Relaxed structures: In3Al2Sb5

Films of In3Al2Sb5 with (11-20) faces were cut to different thicknesses. Each has the bulk's composition, and bare surfaces. Indices refer to the conventional cell of the ordered crystal (R3m). On the cubic axes of the simpler crystal in which Al and In aren't told apart, (11-20) is of the type {110}. The in-plane lattice was held at the bulk's, and all atoms relaxed.

In3Al2Sb5 (R3m), relaxed in HSE06:
{"group": "R3m", "cell": {"a": 4.521, "c": 55.377}, "sites": [["Al", "3a", 0, 0, 0.3993], ["Al", "3a", 0, 0, 0.6005], ["In", "3a", 0, 0, 0.0002], ["In", "3a", 0, 0, 0.2013], ["In", "3a", 0, 0, 0.7989], ["Sb", "3a", 0, 0, 0.0513], ["Sb", "3a", 0, 0, 0.2526], ["Sb", "3a", 0, 0, 0.4474], ["Sb", "3a", 0, 0, 0.6486], ["Sb", "3a", 0, 0, 0.8498]]}

The (11-20) surface of In3Al2Sb5 (R3m), 4.5 Å film, relaxed in HSE06:
20
Lattice="18.6422 0.0039 0 -1.0983 7.7541 0 0 0 15.2541" pbc="T T F"
Sb 17.301 1.311 6.128
Sb 9.671 2.921 6.102
Sb 5.206 7.467 6.128
Sb 2.114 4.465 6.323
Sb 13.109 6.061 6.326
Al 15.026 0.64 7.316
In 7.218 2.13 7.261
In -0.393 3.664 7.341
Al 2.929 6.801 7.312
In 10.602 5.268 7.357
In 11.151 1.391 7.897
Al 3.478 2.924 7.942
Al 14.477 4.517 7.938
In -0.942 7.541 7.913
In 6.669 6.007 7.993
Sb 2.663 0.588 8.931
Sb 13.658 2.183 8.928
Sb 5.756 3.59 9.127
Sb 16.752 5.188 9.126
Sb 9.122 6.798 9.153

The (11-20) surface of In3Al2Sb5 (R3m), 4.5 Å film, relaxed in PBEsol:
20
Lattice="18.5588 0 0 -1.095 7.7309 0 0 0 15.2541" pbc="T T F"
Sb 17.221 1.304 6.126
Sb 9.624 2.91 6.103
Sb 5.175 7.455 6.125
Sb 2.095 4.465 6.305
Sb 13.043 6.046 6.309
Al 14.964 0.627 7.341
In 7.192 2.119 7.284
Al 2.917 6.778 7.34
In -0.386 3.646 7.354
In 10.562 5.238 7.373
In 11.11 1.373 7.882
Al 3.464 2.913 7.914
Al 14.416 4.493 7.913
In -0.934 7.512 7.9
In 6.644 5.984 7.97
Sb 2.642 0.6 8.949
Sb 13.59 2.181 8.945
Sb 5.722 3.589 9.129
Sb 16.673 5.169 9.128
Sb 9.076 6.775 9.151

The (11-20) surface of In3Al2Sb5 (R3m), 4.5 Å film, relaxed in r2SCAN:
20
Lattice="18.6673 0.0041 0 -1.0997 7.764 0 0 0 15.2541" pbc="T T F"
Sb 17.322 1.313 6.128
Sb 9.681 2.931 6.099
Sb 5.214 7.475 6.126
Sb 2.117 4.472 6.329
Sb 13.124 6.071 6.332
Al 15.046 0.642 7.316
In 7.232 2.127 7.266
In -0.391 3.665 7.348
Al 2.936 6.81 7.313
In 10.616 5.275 7.365
In 11.165 1.393 7.889
Al 3.485 2.928 7.941
Al 14.497 4.524 7.938
In -0.941 7.547 7.906
In 6.682 6.009 7.989
Sb 2.667 0.59 8.925
Sb 13.674 2.189 8.922
Sb 5.764 3.593 9.128
Sb 16.772 5.195 9.126
Sb 9.131 6.813 9.155

The (11-20) surface of In3Al2Sb5 (R3m), 6.8 Å film, relaxed in HSE06:
30
Lattice="18.6422 0.0039 0 -1.0983 7.7541 0 0 0 17.5082" pbc="T T F"
Sb 9.926 2.664 6.15
Sb 17.483 1.088 6.169
Sb 5.329 7.285 6.158
Sb 2.321 4.287 6.348
Sb 13.307 5.88 6.353
In 7.247 2.131 6.849
In -0.375 3.681 6.895
In 10.607 5.282 6.905
Al 15.03 0.621 7.043
Al 2.887 6.796 7.038
In 18.417 0.212 8.754
Sb 2.635 0.6 8.754
In 10.808 1.808 8.754
Sb 13.675 2.179 8.754
Al 3.099 3.312 8.754
Sb 5.776 3.61 8.754
Al 14.09 4.899 8.754
Sb 16.763 5.183 8.754
In 6.228 6.419 8.754
Sb 9.079 6.779 8.754
Al 15.03 0.621 10.465
Al 2.887 6.796 10.471
In -0.375 3.681 10.613
In 10.607 5.282 10.603
In 7.247 2.131 10.659
Sb 2.321 4.287 11.16
Sb 13.307 5.88 11.155
Sb 17.483 1.088 11.339
Sb 5.329 7.285 11.35
Sb 9.926 2.664 11.359

The (11-20) surface of In3Al2Sb5 (R3m), 6.8 Å film, relaxed in PBEsol:
30
Lattice="18.5588 0 0 -1.095 7.7309 0 0 0 17.5082" pbc="T T F"
Sb 17.417 1.069 6.168
Sb 9.892 2.647 6.154
Sb 5.309 7.254 6.157
Sb 2.321 4.271 6.338
Sb 13.25 5.858 6.344
In 7.224 2.114 6.874
In -0.363 3.658 6.92
In 10.562 5.257 6.934
Al 14.973 0.61 7.074
Al 2.877 6.771 7.068
In 18.317 0.218 8.754
Sb 2.611 0.616 8.754
In 10.748 1.816 8.754
Sb 13.606 2.187 8.754
Al 3.06 3.325 8.754
Sb 5.74 3.602 8.754
Al 13.999 4.905 8.754
Sb 16.676 5.165 8.754
In 6.171 6.414 8.754
Sb 9.019 6.767 8.754
Al 14.973 0.61 10.435
Al 2.877 6.771 10.441
In 7.224 2.114 10.634
In -0.363 3.658 10.588
In 10.562 5.257 10.574
Sb 2.321 4.271 11.17
Sb 13.25 5.858 11.164
Sb 17.417 1.069 11.34
Sb 9.892 2.647 11.354
Sb 5.309 7.254 11.351

The (11-20) surface of In3Al2Sb5 (R3m), 6.8 Å film, relaxed in r2SCAN:
30
Lattice="18.6673 0.0041 0 -1.0997 7.764 0 0 0 17.5082" pbc="T T F"
Sb 9.941 2.666 6.145
Sb 17.507 1.09 6.165
Sb 5.335 7.296 6.152
Sb 2.324 4.29 6.343
Sb 13.323 5.886 6.349
In 7.259 2.135 6.848
In -0.375 3.685 6.895
In 10.621 5.288 6.905
Al 15.05 0.619 7.036
Al 2.89 6.802 7.029
In 18.444 0.219 8.754
Sb 2.645 0.596 8.754
In 10.82 1.815 8.754
Sb 13.696 2.177 8.754
Al 3.103 3.315 8.754
Sb 5.784 3.619 8.754
Al 14.107 4.904 8.754
Sb 16.784 5.194 8.754
In 6.233 6.436 8.754
Sb 9.088 6.79 8.754
Al 15.05 0.619 10.472
Al 2.89 6.802 10.48
In -0.375 3.685 10.613
In 10.621 5.288 10.604
In 7.259 2.135 10.66
Sb 2.324 4.29 11.165
Sb 13.323 5.886 11.159
Sb 17.507 1.09 11.344
Sb 9.941 2.666 11.364
Sb 5.335 7.296 11.356

The (11-20) surface of In3Al2Sb5 (R3m), 9.0 Å film, relaxed in HSE06:
40
Lattice="18.6422 0.0039 0 -1.0983 7.7541 0 0 0 19.7622" pbc="T T F"
Sb 17.46 1.117 6.088
Sb 9.884 2.687 6.055
Sb 5.335 7.294 6.077
Sb 2.303 4.284 6.366
Sb 13.343 5.863 6.372
In 7.271 2.081 6.954
In -0.355 3.623 7.042
In 10.681 5.203 7.027
Al 15.088 0.577 7.147
Al 2.967 6.749 7.135
In 18.535 0.122 8.53
In 10.881 1.706 8.533
In 6.38 6.316 8.538
Al 3.152 3.225 8.678
Al 14.164 4.802 8.693
Sb 2.708 0.531 8.828
Sb 13.705 2.111 8.827
Sb 5.809 3.561 8.838
Sb 9.182 6.711 8.841
Sb 16.817 5.14 8.874
Sb 17.366 1.263 10.888
Sb 9.731 2.834 10.922
Sb 2.159 4.408 10.934
Sb 13.156 5.988 10.935
Sb 5.26 7.439 10.924
Al 14.713 0.925 11.069
Al 2.603 7.102 11.085
In 6.929 2.439 11.224
In 17.986 3.999 11.233
In 10.332 5.583 11.23
Al 3.516 2.872 12.628
Al 14.539 4.454 12.615
In 11.23 1.326 12.735
In -0.904 7.5 12.72
In 6.722 5.958 12.808
Sb 2.852 0.407 13.396
Sb 13.893 1.986 13.39
Sb 5.884 3.417 13.685
Sb 16.911 4.994 13.675
Sb 9.334 6.564 13.707

The (11-20) surface of In3Al2Sb5 (R3m), 9.0 Å film, relaxed in PBEsol:
40
Lattice="18.5588 0 0 -1.095 7.7309 0 0 0 19.7622" pbc="T T F"
Sb 17.387 1.108 6.085
Sb 9.837 2.676 6.059
Sb 5.318 7.268 6.073
Sb 2.295 4.271 6.361
Sb 13.289 5.844 6.367
In 7.246 2.061 6.992
In -0.345 3.598 7.081
In 10.644 5.172 7.065
Al 15.035 0.564 7.186
Al 2.968 6.719 7.17
In 18.448 0.12 8.523
In 10.822 1.704 8.532
In 6.345 6.298 8.531
Al 3.121 3.227 8.679
Al 14.084 4.796 8.695
Sb 2.691 0.54 8.835
Sb 13.634 2.112 8.835
Sb 5.776 3.55 8.855
Sb 16.734 5.123 8.892
Sb 9.135 6.692 8.853
Sb 17.282 1.258 10.87
Sb 9.683 2.827 10.909
Sb 2.144 4.406 10.927
Sb 13.087 5.978 10.927
Sb 5.228 7.416 10.907
Al 14.632 0.93 11.067
Al 2.574 7.092 11.083
In 6.892 2.432 11.231
In 17.9 3.986 11.239
In 10.274 5.57 11.231
Al 3.516 2.854 12.592
Al 14.488 4.43 12.576
In 11.191 1.306 12.697
In -0.892 7.464 12.681
In 6.699 5.926 12.771
Sb 2.842 0.405 13.402
Sb 13.837 1.978 13.395
Sb 5.865 3.402 13.689
Sb 16.839 4.973 13.678
Sb 9.29 6.542 13.703

The (11-20) surface of In3Al2Sb5 (R3m), 9.0 Å film, relaxed in r2SCAN:
40
Lattice="18.6673 0.0041 0 -1.0997 7.764 0 0 0 19.7622" pbc="T T F"
Sb 9.898 2.69 6.048
Sb 17.484 1.118 6.081
Sb 5.344 7.302 6.07
Sb 2.307 4.287 6.365
Sb 13.362 5.868 6.372
In 7.284 2.082 6.949
In -0.354 3.627 7.039
In 10.696 5.207 7.025
Al 15.106 0.578 7.131
Al 2.97 6.758 7.118
In 18.559 0.127 8.53
In 10.893 1.713 8.533
In 6.386 6.329 8.538
Al 3.156 3.228 8.681
Al 14.182 4.807 8.698
Sb 2.715 0.53 8.817
Sb 13.725 2.111 8.816
Sb 5.816 3.567 8.832
Sb 9.193 6.722 8.836
Sb 16.839 5.15 8.87
Sb 17.388 1.268 10.893
Sb 9.743 2.84 10.926
Sb 2.165 4.412 10.945
Sb 13.175 5.993 10.946
Sb 5.266 7.449 10.93
Al 14.732 0.925 11.065
Al 2.606 7.11 11.081
In 6.936 2.447 11.224
In 18.01 4.01 11.233
In 10.343 5.595 11.229
Al 3.52 2.876 12.644
Al 14.556 4.46 12.631
In 11.246 1.325 12.737
In -0.904 7.509 12.723
In 6.734 5.964 12.813
Sb 2.856 0.405 13.397
Sb 13.912 1.986 13.391
Sb 5.893 3.42 13.693
Sb 16.934 5 13.682
Sb 9.349 6.572 13.714
